Relaxed structures: Zn2SSe

The amount of Al in Zn2SSe was varied, by putting it in place of one Zn atom (site 1 of 6) in cells of 48 and 12 atoms. In each cell the atoms and the lattice relaxed.

Al substituting for Zn (site 1 of 6) in Zn2SSe (P3m1), 4.17% Al, relaxed in PBE (VASP):
{"group": "P3m1", "cell": {"a": 7.941, "c": 19.41}, "sites": [["Al", "1a", 0, 0, 0.8287], ["S", "1a", 0, 0, 0.2996], ["S", "1b", "1/3", "2/3", 0.6201], ["S", "1c", "2/3", "1/3", 0.4586], ["S", "3d", 0.1669, 0.3337, 0.4589], ["S", "3d", 0.3338, 0.1669, 0.6186], ["S", "3d", 0.5001, 0.0002, 0.2992], ["Se", "1a", 0, 0, 0.9553], ["Se", "1b", "1/3", "2/3", 0.1325], ["Se", "1c", "2/3", "1/3", 0.7835], ["Se", "3d", 0.001, 0.5005, 0.9586], ["Se", "3d", 0.1657, 0.3313, 0.7848], ["Se", "3d", 0.3324, 0.1662, 0.1317], ["Zn", "1a", 0, 0, 0.1789], ["Zn", "1b", "1/3", "2/3", 0.0059], ["Zn", "1b", "1/3", "2/3", 0.4961], ["Zn", "1c", "2/3", "1/3", 0.3366], ["Zn", "1c", "2/3", "1/3", 0.6535], ["Zn", "3d", 0.1658, 0.3316, 0.6518], ["Zn", "3d", 0.1669, 0.3337, 0.3367], ["Zn", "3d", 0.3334, 0.1667, 0.4951], ["Zn", "3d", 0.3368, 0.1684, 0.0048], ["Zn", "3d", 0.5002, 0.0004, 0.1784], ["Zn", "3d", 0.5025, 0.0051, 0.8318]]}

Al substituting for Zn (site 1 of 6) in Zn2SSe (P3m1), 16.7% Al, relaxed in PBE (VASP):
12
Lattice="4.0129 0 0 -2.0065 3.4753 0 0 0 19.4088" pbc="T T T"
Zn 0 0 0.115
Se 0 0 2.576
Zn 0 2.317 3.473
S 0 2.317 5.815
Zn 2.006 1.158 6.526
S 2.006 1.158 8.904
Zn 0 0 9.593
S 0 0 12.012
Zn 2.006 1.158 12.58
Se 2.006 1.158 15.284
Al 0 2.317 16.134
Se 0 2.317 18.587
